Mg2Au2Ga (P4/mbm)

This crystal was derived from Mg2Pd2Ga (Immm) by replacing Pd by Au, then relaxing it anew from a structure of space group P4/mbm.

Method
We optimised the atoms and lattice with plane-wave r2SCAN in VASP, keeping the symmetry. For comparison we relaxed it with the machine-learned potential PET-MAD-S 1.6.

Computing times, on virtual CPUs of a shared Intel Xeon server
Method | k-points | One run
r2SCAN (VASP) | 5×5×8 | not given
r2SCAN (GPAW) | 5×5×8 | 2.4 min on 6 CPUs
PET-MAD-S 1.6 | n/a | under 1 s on 1 CPU
One run is the wall time to compute the 10-atom cell from scratch, at fixed geometry with those k-points, plus any analysis of its bands, orbitals and charges, which differs between methods.

A machine-learned potential finds that this structure, once disturbed, distorts and gains at least 7 meV per atom. The density of states is a broadened average over interpolated bands, and can be 20% or more from the value at the Fermi level itself.

Structure
The crystal is tetragonal (P4/mbm). Its primitive cell in POSCAR format:
Mg2Au2Ga
1.0
7.0578 0 0
0 7.0578 0
0 0 3.7172
Mg Ga Au
4 2 4
Direct
0.1575 0.6575 0
0.8425 0.3425 0
0.3425 0.1575 0
0.6575 0.8425 0
0 0 0.5
0.5 0.5 0.5
0.3555 0.8555 0.5
0.6445 0.1445 0.5
0.1445 0.3555 0.5
0.8555 0.6445 0.5

Stability
At 0 K, PET-MAD-S 1.6 finds it unstable, with imaginary vibration at the zone centre (down to 35i cm⁻¹). In r2SCAN another structure, of space group Immm, lies 7 meV/atom lower.

Properties
Method | Formation energy (eV/atom) | Volume per atom (Å³) | Bulk modulus (GPa) | Density of states at E_F (states/eV per atom)
r2SCAN | −0.440 | 18.52 | n/a | 0.30
PET-MAD-S 1.6 | −0.436 | 18.75 | 78 | n/a

It has no band gap in r2SCAN. BEEF-vdW in the program VASP has no result, as it relaxes the crystal to another structure.